Computed properties of Ni4BP (P4/mmm)

The starting structure is a calculated one from the Alexandria database (agm003744824).

Our DFT code relaxed the cell in r2SCAN, with our DFT code's soft PAW datasets, plane waves to 500 eV, Gaussian smearing of 0.1 eV. A copy was also relaxed with PBEsol (our DFT code).

Computing times, on virtual CPUs of a shared AMD EPYC server
Method | k-points | One run
r2SCAN (our DFT code) | 10×10×7 | 35 s on 1 CPU
PBEsol (our DFT code) | 10×10×7 | 32 s on 1 CPU
mBEEF (VASP) | 10×10×7 | not given
SCAN (GPAW) | 10×10×7 | not given
HSE06 (our DFT code) | 8×8×6 | 59 s on 2 CPUs
HSEsol (our DFT code) | 8×8×6 | 49 s on 2 CPUs
One run is the wall time to compute the 6-atom cell from scratch, at fixed geometry with those k-points, plus any analysis of its bands, orbitals and charges, which differs between methods.

The properties listed below are for a state with no moment on Ni. The formation energy's elemental references include orthorhombic P. The plasma energy is the unscreened one, from the bands' slopes on the Fermi surface, which was sampled on a fine grid of its own, and not on the k-mesh. It is not the plasmon's energy, which is shifted by transitions between bands. Among metals that have been measured, Drude fits to optical data mostly come within 10% of such values for simple and noble metals. They are up to about 40% lower for transition metals and their compounds, and lower still for strongly correlated ones. The mean over directions is a root mean square. The resistivity is only the part that phonons cause in a perfect, ordered crystal, by the Boltzmann equation with harmonic phonons and no thermal expansion. In tests, half of 74 compounds measured 1.1 to 2 times r2SCAN's value, or 1.2 to 2.1 times PBEsol's, in part from their defects. A quarter measured more, carbides often several times as much, and a few about a third less than was computed. The mean over directions is the inverse of the mean conductivity, and is near a polycrystal's value.

The crystal is tetragonal (P4/mmm). Its primitive cell in extended XYZ format, in Å:
6
Lattice="3.5003 0 0 0 3.5003 0 0 0 5.1426" pbc="T T T"
B 0 0 0
P 1.75 1.75 2.571
Ni 0 1.75 1.203
Ni 0 1.75 3.939
Ni 1.75 0 1.203
Ni 1.75 0 3.939

Method | Formation energy (eV/atom) | Volume per atom (Å³) | Resistivity from phonons at 300 K (mean over directions), in μΩ cm | Drude plasma energy (mean over directions), in eV
r2SCAN | −0.368 | 10.50 | 9.88 | 5.74
PBEsol | −0.406 | 10.41 | 9.33 | 5.96

It has no band gap in r2SCAN, and the states at the Fermi level are mainly Ni d. It has none in HSE06 or HSEsol either.

At 0 K, r2SCAN finds no imaginary vibration in a supercell of 192 atoms.